Trigonal K3MoO3F3 from first principles

This crystal was modelled from Na3MoO3F3 (R3) by replacing Na by K.

r2SCAN: meta-GGA DFT (our DFT code), gave the structure
HSE06: hybrid DFT (our DFT code), at the r2SCAN geometry
PBEsol: plane-wave DFT (our DFT code), relaxed for itself

Computing times, on virtual CPUs of a shared AMD EPYC server
Method | k-points | One run
r2SCAN (our DFT code) | 5×5×5 | 42 s on 1 CPU
PBEsol (our DFT code) | 5×5×5 | 40 s on 1 CPU
r2SCAN (our DFT code, second run) | 5×5×5 | 19 s on 1 CPU
MVS (VASP) | 5×5×5 | not given
PBE0-1/3 (VASP) | 3×3×3 | not given
HSE06 (our DFT code) | 3×3×3 | 36 s on 1 CPU
HSE06+BSE (VASP) | 5×5×5 | not given
One run is the wall time to compute the 10-atom cell from scratch, at fixed geometry with those k-points, plus any analysis of its bands, orbitals and charges, which differs between methods. The time of a method with +BSE in its name includes its semilocal bands and screening, but not the run whose gap it borrows.

data_K3MoO3F3
_symmetry_space_group_name_H-M 'R3'
_symmetry_Int_Tables_number 146
_cell_length_a 6.23
_cell_length_b 6.23
_cell_length_c 15.196
_cell_angle_alpha 90
_cell_angle_beta 90
_cell_angle_gamma 120
loop_
_atom_site_label
_atom_site_fract_x
_atom_site_fract_y
_atom_site_fract_z
O1 0.2818 0.0669 0.2139
F1 0.07 0.6154 0.0271
K1 0 0 0.0118
K2 0 0 0.7734
K3 0 0 0.5075
Mo1 0 0 0.2633

K has 3 F at 2.54 to 2.70 and 3 O at 2.68 to 2.92 Å; Mo has 3 F at 2.11 and 3 O at 1.76 Å.

Band gap (eV): r2SCAN gives 4.45, HSE06 gives 5.60, PBEsol gives 4.06
Formation energy (eV/atom): r2SCAN gives −2.675, PBEsol gives −2.499
Volume per atom (Å³): r2SCAN gives 17.03, PBEsol gives 17.00
Mean static permittivity: r2SCAN gives 6.5, PBEsol gives 7.0
Bulk modulus (GPa): PBEsol gives 34
Harmonic-mean electron mass (m_e): r2SCAN gives 3.077, PBEsol gives 2.852

In r2SCAN the gap is direct; the valence edge is mainly O p. The machine-learned potential MACE-MPA-0 disagrees on the volume per atom, giving 18.53 Å³. LDA in the program GPAW disagrees on the volume per atom, giving 15.52 Å³. Excitons were added by the Bethe-Salpeter equation (HSE06+BSE, in VASP), on PBEsol bands moved rigidly to the gap of HSE06. In tests, such excitons' binding energies lay up to 35% above those of published calculations. The ions are held still. In a polar crystal their screening weakens the real binding, at times severalfold if it is well under 1 eV. HSE06's gap is often 1 to 3 eV too narrow in a wide-gap crystal, and about 1 eV in a thin film, which puts the excitons too low by as much, and an index up to 15% too high. In HSE06+BSE, the lowest direct exciton's binding energy is 3.48 eV and the lowest bright exciton's energy is 3.62 eV. The binding energy counts from the smallest direct gap, and that exciton is dark or weak.

At 0 K, r2SCAN finds no imaginary vibration at the zone centre.